Ba2N2F (C2/c)

The starting structure is a calculated one from the Alexandria database (agm003404423).

r2SCAN: meta-GGA DFT (our DFT code), gave the structure
PBEsol: plane-wave DFT (our DFT code), relaxed for itself
PET-MAD-S 1.6: machine-learned potential, relaxed for itself

Computing times, on virtual CPUs of a shared AMD EPYC server
Method | k-points | One run
r2SCAN (our DFT code) | 8×8×5 | 1.9 min on 1 CPU
r2SCAN (VASP) | 8×8×5 | not given
PBEsol (our DFT code) | 8×8×5 | 66 s on 1 CPU
r2SCAN+SOC (our DFT code) | 8×8×5 | 2.3 min on 2 CPUs
HSE06 (our DFT code) | 5×5×3 | 69 s on 2 CPUs
HSEsol (our DFT code) | 5×5×3 | 62 s on 2 CPUs
PET-MAD-S 1.6 | n/a | under 1 s on 1 CPU
One run is the wall time to compute the 10-atom cell from scratch, at fixed geometry with those k-points, plus any analysis of its bands, orbitals and charges, which differs between methods.

The density of states is a broadened average over interpolated bands, and can be 20% or more from the value at the Fermi level itself.

Property | r2SCAN | PBEsol | PET-MAD-S 1.6
Formation energy (eV/atom) | −1.707 | −1.627 | −1.740
Volume per atom (Å³) | 19.82 | 19.13 | 21.36
Bulk modulus (GPa) | n/a | 44 | 28
Density of states at E_F (states/eV per atom) | 0.37 | 0.38 | n/a
Shear modulus (GPa) | n/a | 21 | 12
Debye temperature from elasticity (K) | n/a | 239 | 185
Highest phonon at Γ (cm⁻¹) | n/a | 1333 | 1316

It has no band gap in r2SCAN, and the states at the Fermi level are mainly N p.

At 0 K, PBEsol finds no imaginary vibration at the zone centre.

The crystal is monoclinic (C2/c). Its primitive cell in extended XYZ format, in Å:
10
Lattice="6.9531 -2.0898 0.0523 6.9531 2.0898 0.0523 -1.7856 0 6.8059" pbc="T T T"
N 9.998 -0.601 0.246
N 2.122 0.601 6.664
N 3.015 -0.601 3.261
N 9.105 0.601 3.649
F 5.614 1.025 5.157
F 6.507 -1.025 1.754
Ba 7.592 -1.231 4.441
Ba 4.529 1.231 2.47
Ba 3.636 -1.231 5.873
Ba 8.485 1.231 1.038